Relaxed structures: CoNi3Si8

In CoNi3Si8, every Ni atom was replaced by Ti or Ru. Each began in the structure of CoNi3Si8, and the atoms and the lattice relaxed within its symmetry.

Ti3CoSi8 (Pm-3m), unstable to distortion according to a learned potential, relaxed in PBEsol (VASP):
{"group": "Pm-3m", "cell": {"a": 5.782}, "sites": [["Co", "1a", 0, 0, 0], ["Si", "8g", 0.2221, 0.2221, 0.2221], ["Ti", "3c", 0, 0.5, 0.5]]}

Ti3CoSi8 (Pm-3m), unstable to distortion according to a learned potential, relaxed in r2SCAN (VASP):
{"group": "Pm-3m", "cell": {"a": 5.82}, "sites": [["Co", "1a", 0, 0, 0], ["Si", "8g", 0.2202, 0.2202, 0.2202], ["Ti", "3c", 0, 0.5, 0.5]]}

CoRu3Si8 (Pm-3m), unstable to distortion according to a learned potential, relaxed in r2SCAN (VASP):
{"group": "Pm-3m", "cell": {"a": 5.561}, "sites": [["Co", "1a", 0, 0, 0], ["Ru", "3c", 0, 0.5, 0.5], ["Si", "8g", 0.236, 0.236, 0.236]]}

CoRu3Si8 (Pm-3m), unstable to distortion according to a learned potential, relaxed in PBE (CP2K):
{"group": "Pm-3m", "cell": {"a": 5.607}, "sites": [["Co", "1a", 0, 0, 0], ["Ru", "3c", 0, 0.5, 0.5], ["Si", "8g", 0.2371, 0.2371, 0.2371]]}

Ti3CoSi8 (Pm-3m), held on the lattice of CoNi3Si8, relaxed in PBEsol (VASP):
{"group": "Pm-3m", "cell": {"a": 5.356}, "sites": [["Co", "1a", 0, 0, 0], ["Si", "8g", 0.2292, 0.2292, 0.2292], ["Ti", "3c", 0, 0.5, 0.5]]}

Ti3CoSi8 (Pm-3m), held on the lattice of CoNi3Si8, relaxed in r2SCAN (VASP):
{"group": "Pm-3m", "cell": {"a": 5.35}, "sites": [["Co", "1a", 0, 0, 0], ["Si", "8g", 0.2282, 0.2282, 0.2282], ["Ti", "3c", 0, 0.5, 0.5]]}
